Relaxed structures: FeRh2Pt

One point defect at a time was put into FeRh2Pt: Fe-on-Pt antisite; Rh-on-Pt antisite. The perfect cell has 32 atoms. Its lattice was held, and the atoms relaxed.

A neutral Fe-on-Pt antisite in FeRh2Pt (P4/mmm), 32-atom cell, spin-polarized, relaxed in r2SCAN:
{"group": "I4/mmm", "cell": {"a": 7.655, "c": 15.138}, "sites": [["Fe", "2b", 0, 0, 0.5], ["Fe", "8f", 0.25, 0.25, 0.25], ["Fe", "8h", 0.247, 0.247, 0], ["Pt", "2a", 0, 0, 0], ["Pt", "4c", 0, 0.5, 0], ["Pt", "4d", 0, 0.5, 0.25], ["Pt", "4e", 0, 0, 0.2519], ["Rh", "16n", 0, 0.2478, 0.3783], ["Rh", "16n", 0, 0.2502, 0.1258]]}

A neutral Fe-on-Pt antisite in FeRh2Pt (P4/mmm), 32-atom cell, spin-polarized, relaxed in PBEsol:
{"group": "I4/mmm", "cell": {"a": 7.577, "c": 15.08}, "sites": [["Fe", "2b", 0, 0, 0.5], ["Fe", "8f", 0.25, 0.25, 0.25], ["Fe", "8h", 0.2482, 0.2482, 0.5], ["Pt", "2a", 0, 0, 0], ["Pt", "4c", 0, 0.5, 0], ["Pt", "4d", 0, 0.5, 0.25], ["Pt", "4e", 0, 0, 0.2511], ["Rh", "16n", 0, 0.2476, 0.3776], ["Rh", "16n", 0, 0.2503, 0.1254]]}

A neutral Fe-on-Pt antisite in FeRh2Pt (P4/mmm), 32-atom cell, spin-polarized, relaxed in r2SCAN+rVV10:
{"group": "I4/mmm", "cell": {"a": 7.627, "c": 15.09}, "sites": [["Fe", "2a", 0, 0, 0], ["Fe", "8f", 0.25, 0.25, 0.25], ["Fe", "8h", 0.247, 0.247, 0.5], ["Pt", "2b", 0, 0, 0.5], ["Pt", "4c", 0, 0.5, 0], ["Pt", "4d", 0, 0.5, 0.25], ["Pt", "4e", 0, 0, 0.2481], ["Rh", "16n", 0, 0.2478, 0.1217], ["Rh", "16n", 0, 0.2502, 0.3742]]}

A neutral Rh-on-Pt antisite in FeRh2Pt (P4/mmm), 32-atom cell, spin-polarized, relaxed in r2SCAN:
{"group": "I4/mmm", "cell": {"a": 7.655, "c": 15.138}, "sites": [["Fe", "8f", 0.25, 0.25, 0.25], ["Fe", "8h", 0.2485, 0.2485, 0.5], ["Pt", "2a", 0, 0, 0], ["Pt", "4c", 0, 0.5, 0], ["Pt", "4d", 0, 0.5, 0.25], ["Pt", "4e", 0, 0, 0.2501], ["Rh", "2b", 0, 0, 0.5], ["Rh", "16n", 0, 0.2489, 0.3758], ["Rh", "16n", 0, 0.2502, 0.125]]}

A neutral Rh-on-Pt antisite in FeRh2Pt (P4/mmm), 32-atom cell, spin-polarized, relaxed in PBEsol:
{"group": "I4/mmm", "cell": {"a": 7.577, "c": 15.08}, "sites": [["Fe", "8f", 0.25, 0.25, 0.25], ["Fe", "8h", 0.2485, 0.2485, 0.5], ["Pt", "2a", 0, 0, 0], ["Pt", "4c", 0, 0.5, 0], ["Pt", "4d", 0, 0.5, 0.25], ["Pt", "4e", 0, 0, 0.2501], ["Rh", "2b", 0, 0, 0.5], ["Rh", "16n", 0, 0.2489, 0.3758], ["Rh", "16n", 0, 0.2502, 0.125]]}

A neutral Rh-on-Pt antisite in FeRh2Pt (P4/mmm), 32-atom cell, spin-polarized, relaxed in r2SCAN+rVV10:
{"group": "I4/mmm", "cell": {"a": 7.627, "c": 15.09}, "sites": [["Fe", "8f", 0.25, 0.25, 0.25], ["Fe", "8h", 0.2485, 0.2485, 0], ["Pt", "2b", 0, 0, 0.5], ["Pt", "4c", 0, 0.5, 0], ["Pt", "4d", 0, 0.5, 0.25], ["Pt", "4e", 0, 0, 0.2499], ["Rh", "2a", 0, 0, 0], ["Rh", "16n", 0, 0.2489, 0.1242], ["Rh", "16n", 0, 0.2502, 0.375]]}
